Relaxed structures: MnBiSe2I

In MnBiSe2I, one Bi atom in 6 was replaced by Sb, Hf or Pb. All runs used one cell of 30 atoms, in which the atoms and the lattice relaxed.

MnBiSe2I (C2/m), spin-polarized, not the ground state, relaxed in r2SCAN:
{"group": "C2/m", "cell": {"a": 13.491, "b": 4.118, "c": 10.212, "beta": 91.62}, "sites": [["Bi", "4i", 0.2089, 0.5, 0.8124], ["I", "4i", 0.1353, 0.5, 0.4302], ["Mn", "2a", 0, 0, 0], ["Mn", "2c", 0, 0, 0.5], ["Se", "4i", 0.071, 0, 0.7573], ["Se", "4i", 0.1356, 0.5, 0.0567]]}

MnBiSe2I (C2/m), spin-polarized, not the ground state, relaxed in PBEsol:
{"group": "C2/m", "cell": {"a": 13.143, "b": 4.064, "c": 9.915, "beta": 91.49}, "sites": [["Bi", "4i", 0.2143, 0.5, 0.8067], ["I", "4i", 0.1376, 0.5, 0.4308], ["Mn", "2a", 0, 0, 0], ["Mn", "2c", 0, 0, 0.5], ["Se", "4i", 0.0691, 0, 0.7545], ["Se", "4i", 0.1345, 0.5, 0.0583]]}

Sb substituting for Bi in MnBiSe2I (C2/m), 1 in 6, spin-polarized, not the ground state, relaxed in r2SCAN:
30
Lattice="6.7485 -6.1575 0.0152 6.7485 6.1575 0.0152 -0.306 0 10.2262" pbc="T T T"
Mn 0.013 0 0.027
Se 8.551 -4.092 0.598
Se 8.591 0 0.6
Se 8.551 4.092 0.598
Bi 10.592 -2.065 1.924
Sb 4.016 0 1.905
Bi 10.592 2.065 1.924
Se 5.715 -2.006 2.487
Se 12.437 0 2.51
Se 5.715 2.006 2.487
I 8.413 -4.094 4.407
I 8.446 0 4.416
I 8.413 4.094 4.407
Mn 6.594 -2.046 5.145
Mn 13.33 0 5.129
Mn 6.594 2.046 5.145
I 4.737 -4.098 5.841
I 4.737 4.098 5.841
I 4.737 0 5.86
Se 7.479 -2.037 7.758
Se 0.707 0 7.753
Se 7.479 2.037 7.758
Bi 2.549 -2.056 8.318
Bi 9.345 0 8.326
Bi 2.549 2.056 8.318
Se 4.631 -4.099 9.658
Se 4.638 0 9.695
Se 4.631 4.099 9.658
Mn 6.464 -2.081 10.235
Mn 6.464 2.081 10.235

Sb substituting for Bi in MnBiSe2I (C2/m), 1 in 6, spin-polarized, not the ground state, relaxed in PBEsol:
30
Lattice="6.5661 -6.0788 0.0205 6.5661 6.0788 0.0205 -0.289 0 9.9088" pbc="T T T"
Mn 6.589 -2.053 0.024
Mn 0.01 0 0.016
Mn 6.589 2.053 0.024
Se 8.326 -4.06 0.611
Se 8.33 0 0.607
Se 8.326 4.06 0.611
Bi 10.247 -2.036 1.947
Sb 3.782 0 1.878
Bi 10.247 2.036 1.947
Se 5.57 -1.976 2.442
Se 5.57 1.976 2.442
Se 12.144 0 2.474
I 8.227 -4.04 4.279
I 8.25 0 4.298
I 8.227 4.04 4.279
Mn -0.145 0 4.949
Mn 6.414 -2.021 4.979
Mn 6.414 2.021 4.979
I 4.585 -4.048 5.654
I 4.58 0 5.672
I 4.585 4.048 5.654
Se 7.253 -2.017 7.501
Se 0.679 0 7.481
Se 7.253 2.017 7.501
Bi 2.573 -2.03 8.002
Bi 9.161 0 8.021
Bi 2.573 2.03 8.002
Se 4.533 -4.049 9.352
Se 4.525 0 9.37
Se 4.533 4.049 9.352

Hf substituting for Bi in MnBiSe2I (C2/m), 1 in 6, spin-polarized, not the ground state, relaxed in r2SCAN:
30
Lattice="6.7271 -6.1718 -0.0089 6.7271 6.1718 -0.0089 -0.3399 0 10.2216" pbc="T T T"
Mn 6.608 -1.894 0.047
Mn 6.608 1.894 0.047
Mn 0.028 0 0.055
Se 2.054 -1.857 0.642
Se 8.508 0 0.605
Se 2.054 1.857 0.642
Hf 3.987 0 1.42
Bi 10.607 -2.063 1.954
Bi 10.607 2.063 1.954
Se 5.543 -1.894 2.439
Se 5.543 1.894 2.439
Se 12.437 0 2.508
I 8.358 -4.089 4.394
I 8.358 4.089 4.394
I 8.388 0 4.457
Mn 6.539 -2.036 5.145
Mn 13.274 0 5.109
Mn 6.539 2.036 5.145
I 4.669 0 5.723
I 4.697 -4.097 5.823
I 4.697 4.097 5.823
Se 7.397 -2.065 7.831
Se 0.686 0 7.753
Se 7.397 2.065 7.831
Bi 2.515 -2.071 8.236
Bi 2.515 2.071 8.236
Bi 9.258 0 8.354
Se 4.635 0 9.341
Se 4.631 -4.118 9.698
Se 4.631 4.118 9.698

Hf substituting for Bi in MnBiSe2I (C2/m), 1 in 6, spin-polarized, not the ground state, relaxed in PBEsol:
30
Lattice="6.5532 -6.0691 0.0001 6.5532 6.0691 0.0001 -0.3179 0 9.9016" pbc="T T T"
Mn 6.384 -1.897 0.052
Mn 0.027 0 0.062
Mn 6.384 1.897 0.052
Se 8.312 0 0.624
Se 1.998 -1.806 0.656
Se 1.998 1.806 0.656
Hf 3.974 0 1.356
Bi 10.208 -2.038 1.935
Bi 10.208 2.038 1.935
Se 5.464 -1.887 2.424
Se 5.464 1.887 2.424
Se 12.104 0 2.462
I 8.157 -4.016 4.288
I 8.209 0 4.331
I 8.157 4.016 4.288
Mn 6.371 -1.999 5.021
Mn 12.922 0 4.966
Mn 6.371 1.999 5.021
I 4.505 0 5.5
I 4.541 -4.026 5.657
I 4.541 4.026 5.657
Se 0.642 0 7.502
Se 7.188 -2.028 7.594
Se 7.188 2.028 7.594
Bi 2.529 -2.049 7.927
Bi 2.529 2.049 7.927
Bi 9.127 0 8.04
Se 4.639 0 8.972
Se 4.528 -4.042 9.375
Se 4.528 4.042 9.375

Pb substituting for Bi in MnBiSe2I (C2/m), 1 in 6, spin-polarized, not the ground state, relaxed in r2SCAN:
30
Lattice="6.7697 -6.1767 -0.0112 6.7697 6.1767 -0.0112 -0.347 0 10.0964" pbc="T T T"
Mn 0.028 0 0.005
Se 8.523 -4.061 0.55
Se 8.531 0 0.543
Se 8.523 4.061 0.55
Bi 10.714 -2.089 1.912
Bi 10.714 2.089 1.912
Pb 3.787 0 2.051
Se 5.807 -2.112 2.421
Se 12.546 0 2.421
Se 5.807 2.112 2.421
I 8.461 0 4.332
I 8.483 -4.121 4.406
I 8.483 4.121 4.406
Mn 6.61 -2.071 4.996
Mn 6.61 2.071 4.996
Mn -0.152 0 5.055
I 4.752 -4.123 5.708
I 4.778 0 5.655
I 4.752 4.123 5.708
Se 7.423 -2.072 7.613
Se 7.423 2.072 7.613
Se 0.679 0 7.661
Bi 2.556 -2.041 8.222
Bi 9.246 0 8.16
Bi 2.556 2.041 8.222
Se 4.587 -4.122 9.5
Se 4.588 0 9.516
Se 4.587 4.122 9.5
Mn 6.387 -2.013 10.062
Mn 6.387 2.013 10.062

Pb substituting for Bi in MnBiSe2I (C2/m), 1 in 6, spin-polarized, not the ground state, relaxed in PBEsol:
30
Lattice="6.5904 -6.0784 -0.0015 6.5904 6.0784 -0.0015 -0.3237 0 9.8269" pbc="T T T"
Mn 0.031 0 0.013
Se 8.285 -3.994 0.551
Se 8.316 0 0.566
Se 8.285 3.994 0.551
Bi 10.341 -2.056 1.921
Bi 10.341 2.056 1.921
Pb 3.648 0 2.04
Se 5.679 -2.071 2.391
Se 12.232 0 2.401
Se 5.679 2.071 2.391
I 8.265 0 4.23
I 8.285 -4.053 4.306
I 8.285 4.053 4.306
Mn 6.437 -2.034 4.881
Mn -0.148 0 4.913
Mn 6.437 2.034 4.881
I 4.628 0 5.525
I 4.601 -4.057 5.563
I 4.601 4.057 5.563
Se 7.215 -2.039 7.398
Se 0.634 0 7.432
Se 7.215 2.039 7.398
Bi 2.563 -2.014 7.935
Bi 9.104 0 7.909
Bi 2.563 2.014 7.935
Se 4.5 -4.062 9.241
Se 4.5 4.062 9.241
Se 4.521 0 9.258
Mn 6.236 -1.983 9.807
Mn 6.236 1.983 9.807
